Relaxed structures from a DFT study of Si on P's site in AlP (F-43m)

They can include metastable forms and reference structures, such as a clean host or a free molecule. Learned potentials proposed many of the starting structures, and made any amorphous part.

A periodic cell (Al27P26Si, charge -1), relaxed in r2SCAN:
54
Lattice="-8.2175 0 8.2175 0 8.2175 8.2175 -8.2175 8.2175 0" pbc="T T T"
Al -5.475 2.743 2.741
Al -8.218 5.489 2.743
Al -10.945 8.213 2.741
Al -8.22 10.955 2.744
P -4.104 4.118 4.109
P -6.839 6.844 4.116
P -9.599 9.595 4.122
Al -8.214 2.737 5.495
Al -5.486 5.483 5.476
Al -13.691 8.213 5.487
Al -8.218 8.213 5.468
Al -10.955 10.953 5.478
P -6.834 4.122 6.838
P -4.102 6.852 6.843
P -12.309 9.595 6.832
P -6.848 9.591 6.844
P -9.587 12.337 6.843
P -9.581 6.846 6.85
Al -10.937 2.738 8.217
Al -13.688 5.49 8.213
Al -8.213 5.462 8.219
Al -16.424 8.22 8.226
Al -10.963 8.213 8.214
Al -5.473 8.216 8.214
Al -13.686 10.955 8.212
Al -8.218 10.962 8.214
Al -10.953 13.7 8.226
P -9.594 4.122 9.598
P -12.315 6.844 9.593
P -6.845 6.848 9.587
Si -15.064 9.606 9.585
P -9.588 9.59 9.583
P -4.104 9.59 9.588
P -12.313 12.339 9.576
P -6.845 12.335 9.585
P -9.594 15.06 9.58
Al -10.955 5.483 10.946
Al -13.702 8.222 10.947
Al -8.218 8.216 10.958
Al -10.968 10.955 10.957
Al -13.693 13.68 10.956
P -9.588 6.851 12.329
P -12.32 9.579 12.33
P -6.844 9.588 12.328
P -15.073 12.339 12.335
P -9.582 12.321 12.325
P -12.326 15.064 12.324
Al -10.954 8.234 13.694
Al -13.692 10.956 13.68
Al -16.421 13.701 13.695
Al -10.954 13.69 13.696
P -9.589 9.577 15.06
P -12.325 12.321 15.067
P -15.07 15.061 15.056

A periodic cell (Al27P26Si, charge +1), relaxed in r2SCAN with forces of up to 0.12 eV/Å left:
54
Lattice="-8.2175 0 8.2175 0 8.2175 8.2175 -8.2175 8.2175 0" pbc="T T T"
Al -2.737 5.471 2.748
Al -5.424 8.167 2.802
P -4.109 4.084 4.103
P -6.847 6.809 4.127
P -9.532 9.581 4.058
Al -2.739 2.752 5.478
Al -10.954 5.49 5.479
Al -5.466 5.471 5.477
Al -0.008 5.469 5.475
Al -8.185 8.223 5.476
Al -2.737 8.204 5.476
P -6.891 4.142 6.827
P -4.106 6.833 6.847
P -9.604 6.893 6.832
P -6.833 9.591 6.848
P -9.581 12.299 6.849
P -12.377 9.584 6.9
Al -5.499 2.901 8.229
Al -8.23 5.538 8.203
Al -2.737 5.468 8.204
Al -10.962 8.226 8.248
Al -5.468 8.216 8.212
Al -0.05 8.168 8.156
Al -8.208 10.942 8.225
Al -5.477 13.684 8.22
P -9.597 4.136 9.544
P -12.308 6.813 9.587
P -6.844 6.864 9.588
Si -15.058 9.454 9.582
P -9.586 9.59 9.596
P -4.104 9.591 9.576
P -6.845 12.318 9.585
P -12.311 12.353 9.63
P -9.603 15.027 9.583
Al -8.2 2.899 10.95
Al -2.728 8.225 10.925
Al -5.484 10.942 10.949
Al -5.456 5.54 10.973
Al -8.222 8.216 10.961
Al -10.949 10.945 10.974
Al -8.213 13.683 10.953
P -9.584 6.832 12.323
P -12.301 9.575 12.347
P -6.858 9.589 12.324
P -9.592 12.333 12.331
P -15.013 12.355 12.343
P -12.304 15.114 12.345
Al -5.506 8.226 13.701
Al -13.67 10.945 13.704
Al -8.234 10.946 13.688
P -9.605 9.573 15.04
P -15.062 15.024 15.044
P -12.315 12.333 15.061
Al -10.956 10.944 16.416

A periodic cell (Al27P26Si, charge +1, net moment 2 μB), relaxed in r2SCAN with forces of up to 0.17 eV/Å left:
54
Lattice="-8.2175 0 8.2175 0 8.2175 8.2175 -8.2175 8.2175 0" pbc="T T T"
Al -5.48 5.489 0.013
Al -8.199 5.488 2.734
Al -2.738 5.476 2.748
Al -0.081 2.808 2.803
Al -5.393 8.205 2.829
P -4.107 4.102 4.107
P -6.839 6.844 4.123
P -9.595 9.55 4.121
Al -2.736 2.755 5.478
Al -10.955 5.482 5.478
Al -5.468 5.475 5.477
Al -0.006 5.476 5.479
Al -8.196 8.208 5.5
Al -2.735 8.199 5.478
Al -5.467 10.951 5.502
P -6.869 4.116 6.83
P -9.586 6.848 6.847
P -12.312 9.551 6.835
P -4.109 6.843 6.853
P -6.842 9.589 6.857
P -9.578 12.319 6.853
Al -5.418 2.808 8.129
Al -8.214 5.49 8.218
Al -2.733 5.476 8.206
Al -10.934 8.21 8.235
Al -5.476 8.216 8.22
Al -8.205 10.953 8.227
Al -2.764 10.959 8.209
P -9.599 4.114 9.564
P -12.311 6.846 9.593
P -6.846 6.849 9.585
Si -15.045 9.528 9.605
P -9.576 9.589 9.589
P -4.114 9.591 9.583
P -12.317 12.32 9.605
P -6.844 12.333 9.588
P -9.586 15.071 9.588
Al -2.76 8.213 10.942
Al -5.481 5.485 10.951
Al -8.212 8.216 10.953
Al -10.931 10.95 10.965
Al -5.48 10.955 10.95
P -9.578 6.843 12.322
P -6.848 9.591 12.316
P -15.044 12.322 12.334
P -9.583 12.351 12.316
P -12.326 15.06 12.322
P -12.283 9.609 12.367
Al -5.489 8.212 13.67
Al -8.222 10.96 13.665
P -9.627 9.621 15.021
P -12.332 12.35 15.067
P -15.062 15.069 15.06
Al -8.304 8.224 16.338

A periodic cell (Al27P26Si, net moment 1 μB), relaxed in r2SCAN with forces of up to 0.13 eV/Å left:
54
Lattice="-8.2175 0 8.2175 0 8.2175 8.2175 -8.2175 8.2175 0" pbc="T T T"
Al -8.215 5.477 2.738
Al -2.737 5.476 2.738
Al -5.448 8.186 2.772
P -4.107 4.101 4.108
P -6.845 6.828 4.124
P -9.564 9.59 4.088
Al -2.737 2.744 5.477
Al -10.953 5.479 5.479
Al -5.476 5.476 5.477
Al 0.001 5.476 5.476
Al -8.202 8.217 5.474
P -6.866 4.131 6.832
P -4.106 6.843 6.845
P -9.593 6.87 6.841
P -6.841 9.59 6.846
P -9.586 12.319 6.846
P -12.345 9.59 6.867
Al -5.483 2.831 8.218
Al -13.692 5.477 8.218
Al -8.222 5.501 8.211
Al -2.738 5.476 8.215
Al -10.96 8.219 8.231
Al -5.471 8.217 8.213
Al -0.023 8.186 8.184
Al -8.213 10.952 8.219
P -9.596 4.13 9.568
P -12.31 6.829 9.589
P -6.845 6.857 9.586
Si -15.063 9.522 9.587
P -9.586 9.591 9.59
P -4.103 9.591 9.583
P -12.312 12.347 9.607
P -6.846 12.326 9.586
P -9.599 15.045 9.583
Al -2.729 8.218 10.942
Al -8.208 2.831 10.955
Al -5.467 5.502 10.964
Al -8.218 8.217 10.959
Al -10.957 10.947 10.967
Al -5.478 10.951 10.953
P -9.586 6.843 12.325
P -12.311 9.577 12.34
P -6.849 9.59 12.327
P -15.041 12.349 12.341
P -9.587 12.328 12.326
P -12.314 15.087 12.333
Al -10.954 8.218 13.695
Al -5.488 8.218 13.699
Al -13.682 10.948 13.694
Al -8.226 10.948 13.698
P -15.064 15.042 15.046
P -9.597 9.576 15.051
P -12.321 12.328 15.064
Al -10.948 10.949 16.424

A periodic cell (Al64P63Si, charge -1), relaxed in r2SCAN:
128
Lattice="-10.9567 0 10.9567 0 10.9567 10.9567 -10.9567 10.9567 0" pbc="T T T"
Al -5.474 2.736 2.737
Al -0.007 2.741 2.746
Al -8.22 5.483 2.737
Al -10.958 8.232 2.741
Al -13.682 10.955 2.742
Al -8.218 10.954 2.738
P -4.112 4.111 4.11
P -6.848 6.849 4.109
P -9.579 9.57 4.127
P -12.348 12.336 4.131
Al -8.22 2.736 5.483
Al -10.959 5.479 5.482
Al -5.48 5.479 5.477
Al -8.223 8.214 5.483
Al -16.433 10.953 5.481
Al -10.959 10.955 5.465
Al -13.702 13.694 5.485
P -6.847 4.112 6.845
P -9.587 6.849 6.848
P -4.11 6.852 6.847
P -12.327 9.586 6.848
P -6.848 9.59 6.849
P -15.066 12.326 6.848
P -9.588 12.326 6.841
P -12.327 15.068 6.851
Al -10.955 2.739 8.235
Al -13.694 5.475 8.219
Al -8.221 5.484 8.213
Al -2.738 5.48 8.219
Al -16.435 8.215 8.218
Al -10.96 8.213 8.216
Al -5.48 8.222 8.219
Al -19.172 10.955 8.232
Al -13.698 10.953 8.215
Al -8.221 10.959 8.214
Al -16.429 13.694 8.211
Al -10.954 13.693 8.213
P -9.576 4.129 9.569
P -12.325 6.846 9.588
P -6.847 6.853 9.586
P -15.065 9.587 9.587
P -9.588 9.586 9.586
P -4.11 9.589 9.588
P -17.782 12.336 9.566
P -12.327 12.326 9.586
P -6.847 12.327 9.587
P -15.062 15.068 9.586
P -9.588 15.067 9.586
P -12.326 17.804 9.587
Al -13.679 2.739 10.958
Al -8.21 2.741 10.951
Al -16.432 5.479 10.954
Al -10.957 5.462 10.957
Al -19.173 8.233 10.955
Al -13.697 8.214 10.954
Al -8.22 8.213 10.96
Al -16.448 10.954 10.955
Al -10.957 10.955 10.956
Al -5.474 10.959 10.96
Al -13.7 13.693 10.959
Al -8.216 13.698 10.956
Al -16.43 16.44 10.961
Al -10.953 16.44 10.96
Al -13.701 19.17 10.962
Al -10.957 21.91 10.957
P -12.345 4.129 12.337
P -15.066 6.849 12.326
P -9.587 6.841 12.326
P -17.786 9.57 12.335
P -12.327 9.586 12.326
P -6.847 9.586 12.328
Si -20.545 12.334 12.326
P -15.073 12.326 12.325
P -9.587 12.327 12.327
P -4.102 12.326 12.327
P -17.786 15.085 12.316
P -12.327 15.067 12.326
P -6.847 15.067 12.327
P -15.066 17.805 12.326
P -9.586 17.814 12.327
P -12.345 20.527 12.318
Al -13.701 5.484 13.693
Al -16.43 8.214 13.691
Al -10.953 8.213 13.693
Al -13.699 10.959 13.693
Al -8.216 10.955 13.697
Al -16.45 13.695 13.696
Al -10.957 13.698 13.698
Al -19.174 16.419 13.697
Al -13.698 16.436 13.699
Al -16.433 19.17 13.7
P -12.327 6.853 15.067
P -15.064 9.59 15.065
P -9.586 9.586 15.067
P -17.789 12.317 15.081
P -12.326 12.327 15.067
P -6.847 12.327 15.067
P -20.554 15.085 15.083
P -15.066 15.064 15.064
P -9.586 15.067 15.067
P -17.805 17.802 15.066
P -12.325 17.805 15.065
P -15.065 20.543 15.066
Al -13.695 8.222 16.434
Al -16.432 10.964 16.439
Al -10.953 10.959 16.439
Al -19.175 13.695 16.419
Al -13.697 13.698 16.438
Al -21.909 16.44 16.44
Al -16.435 16.431 16.435
Al -19.17 19.17 16.437
Al -13.696 19.171 16.435
P -12.326 9.589 17.804
P -15.065 12.327 17.805
P -9.586 12.326 17.812
P -17.806 15.064 17.804
P -12.324 15.063 17.807
P -20.544 17.805 17.805
P -15.065 17.802 17.805
P -17.804 20.544 17.805
Al -13.7 10.963 19.171
Al -16.432 13.698 19.173
Al -19.171 16.436 19.172
Al -21.908 19.17 19.17
P -12.342 12.317 20.528
P -15.064 15.064 20.546
P -17.806 17.804 20.545
P -20.553 20.527 20.525

A periodic cell (Al64P63Si, charge +1), relaxed in r2SCAN:
128
Lattice="-10.9567 0 10.9567 0 10.9567 10.9567 -10.9567 10.9567 0" pbc="T T T"
Al -5.467 8.196 2.753
Al -8.164 10.908 2.805
P -12.262 12.311 4.047
P -4.1 4.102 4.096
P -6.845 6.828 4.113
P -9.581 9.543 4.138
Al -5.484 0.011 5.472
Al -2.715 2.76 5.456
Al -10.96 5.481 5.478
Al -5.477 5.466 5.479
Al -13.693 8.235 5.477
Al -8.206 8.194 5.494
Al -2.743 8.213 5.482
Al -10.922 10.955 5.481
Al -5.463 10.951 5.496
P -4.108 6.826 6.848
P -12.326 9.608 6.843
P -6.842 9.575 6.849
P -15.065 12.332 6.849
P -12.313 15.059 6.841
P -6.861 4.103 6.854
P -9.596 6.849 6.852
P -9.574 12.33 6.852
Al -5.503 2.761 8.241
Al -13.699 5.496 8.215
Al -8.22 5.502 8.207
Al -16.437 8.235 8.221
Al -10.952 8.24 8.212
Al -5.474 8.213 8.214
Al -0.012 8.193 8.204
Al -13.69 10.969 8.226
Al -8.203 10.956 8.218
Al -2.755 10.951 8.201
Al -10.946 13.694 8.223
Al -13.697 16.421 8.217
P -9.626 4.149 9.566
P -6.848 6.845 9.588
P -12.339 6.886 9.576
P -15.073 9.609 9.59
P -9.583 9.599 9.586
P -4.108 9.576 9.582
P -12.324 12.334 9.591
P -6.84 12.333 9.582
P -15.074 15.058 9.6
P -9.581 15.065 9.586
P -12.33 17.783 9.583
P -17.869 12.312 9.65
Al -10.968 5.54 10.945
Al -2.75 8.195 10.944
Al -0.055 10.909 10.895
Al -5.476 10.955 10.944
Al -8.234 2.895 10.965
Al -16.435 5.48 10.955
Al -5.469 5.501 10.958
Al -13.703 8.24 10.962
Al -8.21 8.236 10.952
Al -16.437 10.958 10.993
Al -10.954 10.965 10.96
Al -13.693 13.694 10.968
Al -8.213 13.696 10.955
Al -10.956 16.424 10.958
Al -8.222 19.164 10.963
P -12.339 4.142 12.289
P -15.062 6.849 12.319
P -9.587 6.876 12.327
P -17.782 9.549 12.334
P -12.328 9.6 12.33
P -6.845 9.599 12.325
Si -20.54 12.205 12.324
P -15.064 12.331 12.34
P -9.587 12.333 12.327
P -4.11 12.33 12.313
P -12.329 15.066 12.333
P -6.844 15.065 12.322
P -15.068 17.805 12.336
P -9.588 17.792 12.326
P -12.347 20.503 12.319
P -17.79 15.101 12.364
Al -10.943 2.893 13.692
Al -13.704 5.5 13.695
Al -8.204 5.54 13.708
Al -10.962 8.236 13.702
Al -5.47 8.24 13.693
Al -13.697 10.957 13.71
Al -8.219 10.965 13.694
Al -2.736 10.957 13.66
Al -16.426 13.692 13.718
Al -10.959 13.696 13.7
Al -5.481 13.693 13.686
Al -13.694 16.437 13.701
Al -8.218 16.425 13.696
Al -10.951 19.164 13.693
P -12.325 6.845 15.066
P -15.066 9.577 15.071
P -9.589 9.599 15.068
P -17.774 12.321 15.099
P -12.332 12.334 15.073
P -6.85 12.334 15.063
P -20.503 15.103 15.085
P -15.066 15.077 15.074
P -9.592 15.066 15.069
P -17.791 17.842 15.079
P -12.332 17.809 15.072
P -15.056 20.566 15.064
Al -10.955 5.501 16.447
Al -8.221 8.24 16.443
Al -10.97 10.956 16.436
Al -13.702 13.702 16.442
Al -8.228 13.694 16.432
Al -16.431 16.452 16.44
Al -19.151 13.692 16.45
P -12.331 9.575 17.804
P -15.065 12.325 17.805
P -9.601 12.331 17.802
P -17.795 15.078 17.808
P -12.334 15.078 17.805
P -20.533 17.804 17.802
P -15.065 17.826 17.805
P -17.806 20.565 17.813
Al -8.253 10.957 19.175
Al -16.427 13.701 19.171
Al -10.979 13.693 19.163
Al -19.169 16.437 19.178
P -12.357 12.319 20.512
P -15.064 15.077 20.538
P -17.798 17.81 20.54
P -20.55 20.5 20.518
Al -13.705 13.691 21.892

A periodic cell (Al64P63Si, net moment 1 μB), relaxed in r2SCAN:
128
Lattice="-10.9567 0 10.9567 0 10.9567 10.9567 -10.9567 10.9567 0" pbc="T T T"
Al -8.218 8.216 0.002
Al -8.217 5.478 2.739
Al -2.749 5.49 2.74
Al -10.955 8.216 2.738
Al -5.465 8.196 2.745
Al -8.178 10.911 2.788
P -4.107 4.103 4.103
P -6.842 6.837 4.115
P -9.578 9.547 4.136
P -12.296 12.329 4.08
Al -2.728 2.74 5.469
Al -5.475 5.467 5.481
Al 0 5.491 5.49
Al -13.691 8.218 5.476
Al -8.211 8.194 5.494
Al -2.739 8.21 5.478
Al -10.939 10.95 5.469
Al -5.463 10.95 5.495
P -6.854 4.103 6.849
P -4.108 6.841 6.848
P -12.327 9.598 6.841
P -6.843 9.578 6.849
P -15.066 12.321 6.848
P -9.584 12.326 6.845
P -12.319 15.059 6.847
P -9.597 6.846 6.851
Al -5.489 2.74 8.228
Al -13.697 5.482 8.216
Al -8.217 5.491 8.205
Al -16.438 8.218 8.222
Al -10.958 8.227 8.213
Al -5.479 8.21 8.218
Al -2.753 10.948 8.203
Al -13.691 10.956 8.224
Al -8.211 10.955 8.212
Al -10.948 13.693 8.22
Al -13.7 16.422 8.215
Al -8.214 16.432 8.219
Al -10.962 19.151 8.203
P -9.608 4.143 9.56
P -6.851 6.846 9.59
P -12.335 6.867 9.58
P -15.074 9.598 9.587
P -9.585 9.592 9.584
P -4.109 9.577 9.583
P -17.833 12.329 9.617
P -12.323 12.33 9.591
P -6.844 12.323 9.585
P -15.068 15.059 9.595
P -9.585 15.067 9.59
P -12.333 17.792 9.58
Al -10.966 5.503 10.948
Al -0.039 10.912 10.907
Al -8.226 2.845 10.956
Al -5.469 5.49 10.957
Al -13.702 8.228 10.956
Al -8.217 8.223 10.957
Al -16.446 10.95 10.975
Al -10.954 10.956 10.959
Al -5.471 10.954 10.953
Al -13.694 13.692 10.966
Al -8.214 13.692 10.955
Al -10.956 16.435 10.957
Al -5.477 16.432 10.954
Al -13.708 19.153 10.951
P -12.348 4.138 12.308
P -15.062 6.846 12.317
P -9.586 6.854 12.327
P -17.783 9.552 12.338
P -12.329 9.592 12.329
P -6.844 9.591 12.325
Si -20.545 12.242 12.327
P -15.07 12.326 12.33
P -9.586 12.329 12.327
P -4.104 12.326 12.323
P -17.784 15.094 12.345
P -12.323 15.067 12.328
P -6.849 15.067 12.324
P -15.068 17.802 12.336
P -9.587 17.802 12.326
P -12.347 20.508 12.315
Al -10.947 2.845 13.696
Al -8.206 5.504 13.707
Al -10.956 8.222 13.696
Al -5.471 8.228 13.698
Al -13.701 10.955 13.702
Al -8.218 10.956 13.695
Al -2.725 10.951 13.678
Al -16.436 13.687 13.711
Al -10.959 13.692 13.699
Al -5.479 13.693 13.688
Al -13.695 16.431 13.7
P -12.324 6.847 15.063
P -15.066 9.579 15.07
P -9.588 9.591 15.069
P -17.776 12.313 15.095
P -12.328 12.323 15.069
P -6.85 12.33 15.062
P -20.522 15.098 15.093
P -15.065 15.068 15.07
P -9.589 15.067 15.063
P -17.794 17.825 15.075
P -12.325 17.802 15.065
P -15.055 20.555 15.066
Al -8.215 8.227 16.442
Al -10.96 10.953 16.441
Al -5.483 10.955 16.429
Al -19.158 13.688 16.437
Al -13.698 13.693 16.438
Al -8.225 13.693 16.433
Al -16.432 16.438 16.438
Al -10.959 16.432 16.436
P -12.33 9.577 17.803
P -15.064 12.328 17.806
P -9.59 12.326 17.808
P -17.799 15.068 17.807
P -12.331 15.068 17.804
P -20.534 17.802 17.802
P -15.065 17.813 17.805
P -17.804 20.555 17.814
Al -8.235 10.95 19.185
Al -16.431 13.693 19.173
Al -10.971 13.688 19.173
P -12.354 12.313 20.514
P -15.064 15.068 20.54
P -17.804 17.802 20.546
P -20.552 20.504 20.518
Al -13.694 13.687 21.9

A periodic cell (Al27P26Si, charge +1), relaxed in HSE06:
54
Lattice="-8.2175 0 8.2175 0 8.2175 8.2175 -8.2175 8.2175 0" pbc="T T T"
Al -2.736 5.47 2.75
Al -5.409 8.145 2.819
P -9.518 9.573 4.044
P -4.111 4.086 4.103
P -6.85 6.806 4.13
Al -2.738 2.759 5.477
Al -10.952 5.488 5.479
Al -5.464 5.471 5.479
Al -0.012 5.471 5.476
Al -8.179 8.216 5.482
Al -2.735 8.2 5.478
P -6.901 4.148 6.821
P -4.108 6.835 6.847
P -9.605 6.894 6.831
P -6.833 9.591 6.848
P -12.391 9.575 6.912
P -9.582 12.301 6.85
Al -0.067 8.144 8.138
Al -5.491 2.943 8.222
Al -8.229 5.543 8.202
Al -2.737 5.472 8.202
Al -5.468 8.216 8.211
Al -8.206 10.941 8.225
Al -5.478 13.676 8.221
Al -10.956 8.219 8.254
P -9.602 4.143 9.533
P -12.307 6.81 9.584
P -6.845 6.869 9.586
Si -15.058 9.414 9.58
P -9.585 9.593 9.598
P -4.105 9.592 9.574
P -6.846 12.317 9.586
P -12.304 12.363 9.638
P -9.604 15.025 9.59
Al -2.736 8.219 10.92
Al -5.483 10.941 10.946
Al -8.205 2.942 10.957
Al -5.459 5.545 10.971
Al -8.22 8.218 10.962
Al -10.947 10.943 10.979
Al -8.212 13.677 10.954
P -9.584 6.835 12.322
P -6.856 9.595 12.325
P -9.592 12.336 12.329
P -12.303 15.11 12.344
P -12.3 9.575 12.352
P -15.005 12.364 12.35
Al -5.51 8.218 13.692
Al -13.667 10.943 13.708
Al -8.239 10.945 13.684
P -9.608 9.577 15.04
P -15.057 15.021 15.041
P -12.315 12.336 15.06
Al -10.961 10.943 16.412

A periodic cell (Al27P26Si, charge -1), relaxed in HSE06:
54
Lattice="-8.2175 0 8.2175 0 8.2175 8.2175 -8.2175 8.2175 0" pbc="T T T"
Al -5.475 2.743 2.741
Al -8.218 5.489 2.743
Al -10.945 8.213 2.741
Al -8.22 10.955 2.744
P -4.104 4.118 4.109
P -6.839 6.844 4.116
P -9.599 9.595 4.122
Al -8.214 2.737 5.495
Al -5.486 5.483 5.476
Al -13.691 8.213 5.487
Al -8.218 8.213 5.468
Al -10.955 10.953 5.478
P -6.834 4.122 6.838
P -4.102 6.852 6.843
P -12.309 9.595 6.832
P -6.848 9.591 6.844
P -9.587 12.337 6.843
P -9.581 6.846 6.85
Al -10.937 2.738 8.217
Al -13.688 5.49 8.213
Al -8.213 5.462 8.219
Al -16.424 8.22 8.226
Al -10.963 8.213 8.214
Al -5.473 8.216 8.214
Al -13.686 10.955 8.212
Al -8.218 10.962 8.214
Al -10.953 13.7 8.226
P -9.594 4.122 9.598
P -12.315 6.844 9.593
P -6.845 6.848 9.587
Si -15.064 9.606 9.585
P -9.588 9.59 9.583
P -4.104 9.59 9.588
P -12.313 12.339 9.576
P -6.845 12.335 9.585
P -9.594 15.06 9.58
Al -10.955 5.483 10.946
Al -13.702 8.222 10.947
Al -8.218 8.216 10.958
Al -10.968 10.955 10.957
Al -13.693 13.68 10.956
P -9.588 6.851 12.329
P -12.32 9.579 12.33
P -6.844 9.588 12.328
P -15.073 12.339 12.335
P -9.582 12.321 12.325
P -12.326 15.064 12.324
Al -10.954 8.234 13.694
Al -13.692 10.956 13.68
Al -16.421 13.701 13.695
Al -10.954 13.69 13.696
P -9.589 9.577 15.06
P -12.325 12.321 15.067
P -15.07 15.061 15.056

A periodic cell (Al27P26Si, net moment 1 μB), relaxed in HSE06:
54
Lattice="-8.2175 0 8.2175 0 8.2175 8.2175 -8.2175 8.2175 0" pbc="T T T"
Al -2.734 5.474 2.74
Al -5.439 8.174 2.774
P -4.107 4.104 4.108
P -6.843 6.823 4.124
P -9.557 9.594 4.082
Al -2.736 2.745 5.476
Al -10.95 5.484 5.475
Al -5.474 5.473 5.481
Al -0.001 5.474 5.474
Al -8.197 8.218 5.472
Al -2.736 8.216 5.478
P -6.874 4.135 6.832
P -4.106 6.845 6.846
P -9.592 6.875 6.836
P -6.84 9.594 6.845
P -9.586 12.32 6.848
P -12.349 9.587 6.872
Al -5.477 2.843 8.21
Al -8.223 5.511 8.21
Al -2.741 5.473 8.213
Al -10.956 8.216 8.234
Al -5.47 8.22 8.212
Al -0.025 8.175 8.172
Al -8.21 10.955 8.218
P -9.598 4.138 9.563
P -12.306 6.824 9.588
P -6.845 6.865 9.586
Si -15.072 9.507 9.595
P -9.584 9.594 9.589
P -4.104 9.594 9.582
P -12.314 12.349 9.613
P -6.843 12.329 9.583
P -9.598 15.042 9.581
Al -8.2 2.847 10.949
Al -2.727 8.22 10.937
Al -5.467 5.512 10.965
Al -8.219 8.22 10.96
Al -10.954 10.947 10.969
Al -5.476 10.955 10.951
Al -8.213 13.691 10.955
P -9.585 6.846 12.326
P -12.309 9.578 12.341
P -6.847 9.594 12.323
P -9.586 12.331 12.325
P -15.036 12.358 12.343
P -12.31 15.093 12.332
Al -5.491 8.215 13.695
Al -8.228 10.948 13.693
Al -13.678 10.951 13.694
P -9.598 9.579 15.048
P -15.062 15.038 15.043
P -12.314 12.331 15.059
Al -10.949 10.95 16.423
Al -13.688 13.69 16.43

A periodic cell (Al27P26Si, charge +1, net moment 2 μB), relaxed in HSE06:
54
Lattice="-8.2175 0 8.2175 0 8.2175 8.2175 -8.2175 8.2175 0" pbc="T T T"
Al -5.481 5.485 0.015
Al -8.199 5.485 2.734
Al -0.106 2.835 2.824
Al -2.737 5.476 2.751
Al -5.37 8.186 2.853
P -4.107 4.104 4.106
P -6.84 6.84 4.126
P -9.595 9.545 4.121
Al -2.736 2.759 5.478
Al -10.954 5.48 5.477
Al -5.463 5.475 5.478
Al -0.009 5.476 5.48
Al -8.194 8.204 5.502
Al -2.735 8.194 5.479
Al -5.465 10.951 5.504
P -6.874 4.123 6.823
P -9.588 6.848 6.846
P -12.312 9.545 6.835
P -4.108 6.844 6.853
P -6.842 9.59 6.856
P -9.578 12.32 6.853
Al -5.398 2.834 8.102
Al -8.214 5.494 8.217
Al -2.733 5.476 8.203
Al -10.932 8.206 8.238
Al -5.476 8.213 8.219
Al -8.206 10.953 8.226
Al -2.768 10.959 8.207
P -9.604 4.119 9.558
P -12.311 6.843 9.593
P -6.846 6.851 9.585
Si -15.035 9.504 9.612
P -9.576 9.59 9.59
P -4.115 9.591 9.582
P -12.318 12.323 9.608
P -6.844 12.332 9.587
P -9.585 15.072 9.59
Al -2.762 8.21 10.941
Al -5.481 5.49 10.951
Al -8.213 8.214 10.955
Al -10.929 10.95 10.966
Al -5.48 10.956 10.951
P -9.578 6.843 12.323
P -6.849 9.592 12.315
P -15.039 12.325 12.336
P -9.582 12.352 12.314
P -12.325 15.062 12.322
P -12.277 9.613 12.373
Al -5.491 8.21 13.667
Al -8.225 10.959 13.662
P -9.632 9.625 15.016
P -12.333 12.352 15.068
P -15.059 15.069 15.06
Al -8.324 8.21 16.316

A periodic cell (Al27P26Si, charge +1), relaxed in DD-RSH-CAM:
54
Lattice="-8.2175 0 8.2175 0 8.2175 8.2175 -8.2175 8.2175 0" pbc="T T T"
Al -2.736 5.47 2.75
Al -5.408 8.144 2.82
P -9.519 9.572 4.045
P -4.112 4.086 4.103
P -6.851 6.806 4.13
Al -2.739 2.76 5.477
Al -10.952 5.488 5.479
Al -5.464 5.471 5.479
Al -0.012 5.471 5.476
Al -8.179 8.216 5.482
Al -2.735 8.2 5.478
P -6.901 4.148 6.821
P -4.108 6.835 6.847
P -9.605 6.894 6.831
P -6.833 9.591 6.848
P -12.39 9.575 6.911
P -9.581 12.301 6.851
Al -0.068 8.143 8.137
Al -5.49 2.943 8.221
Al -8.229 5.543 8.202
Al -2.737 5.472 8.201
Al -5.468 8.216 8.211
Al -8.206 10.94 8.225
Al -5.478 13.676 8.221
Al -10.956 8.22 8.254
P -9.602 4.143 9.533
P -12.307 6.81 9.583
P -6.845 6.869 9.586
Si -15.058 9.414 9.58
P -9.585 9.594 9.598
P -4.105 9.592 9.574
P -6.846 12.316 9.586
P -12.303 12.363 9.638
P -9.604 15.025 9.59
Al -2.736 8.22 10.921
Al -5.483 10.941 10.946
Al -8.206 2.941 10.958
Al -5.459 5.545 10.971
Al -8.22 8.217 10.962
Al -10.947 10.943 10.979
Al -8.212 13.677 10.954
P -9.584 6.835 12.322
P -6.856 9.595 12.325
P -9.592 12.336 12.329
P -12.302 15.11 12.344
P -12.3 9.575 12.352
P -15.005 12.364 12.35
Al -5.51 8.219 13.692
Al -13.667 10.943 13.708
Al -8.239 10.945 13.684
P -9.608 9.577 15.04
P -15.057 15.02 15.04
P -12.315 12.336 15.06
Al -10.961 10.943 16.412

A periodic cell (Al27P26Si, charge -1), relaxed in DD-RSH-CAM:
54
Lattice="-8.2175 0 8.2175 0 8.2175 8.2175 -8.2175 8.2175 0" pbc="T T T"
Al -5.475 2.743 2.741
Al -8.218 5.489 2.743
Al -10.945 8.213 2.741
Al -8.22 10.955 2.744
P -4.104 4.118 4.109
P -6.839 6.844 4.116
P -9.599 9.595 4.122
Al -8.214 2.737 5.495
Al -5.486 5.483 5.476
Al -13.691 8.213 5.487
Al -8.218 8.213 5.468
Al -10.955 10.953 5.478
P -6.834 4.122 6.838
P -4.102 6.852 6.843
P -12.309 9.595 6.832
P -6.848 9.591 6.844
P -9.587 12.337 6.843
P -9.581 6.846 6.85
Al -10.937 2.738 8.217
Al -13.688 5.49 8.213
Al -8.213 5.462 8.219
Al -16.424 8.22 8.226
Al -10.963 8.213 8.214
Al -5.473 8.216 8.214
Al -13.686 10.955 8.212
Al -8.218 10.962 8.214
Al -10.953 13.7 8.226
P -9.594 4.122 9.598
P -12.315 6.844 9.593
P -6.845 6.848 9.587
Si -15.064 9.606 9.585
P -9.588 9.59 9.583
P -4.104 9.59 9.588
P -12.313 12.339 9.576
P -6.845 12.335 9.585
P -9.594 15.06 9.58
Al -10.955 5.483 10.946
Al -13.702 8.222 10.947
Al -8.218 8.216 10.958
Al -10.968 10.955 10.957
Al -13.693 13.68 10.956
P -9.588 6.851 12.329
P -12.32 9.579 12.33
P -6.844 9.588 12.328
P -15.073 12.339 12.335
P -9.582 12.321 12.325
P -12.326 15.064 12.324
Al -10.954 8.234 13.694
Al -13.692 10.956 13.68
Al -16.421 13.701 13.695
Al -10.954 13.69 13.696
P -9.589 9.577 15.06
P -12.325 12.321 15.067
P -15.07 15.061 15.056
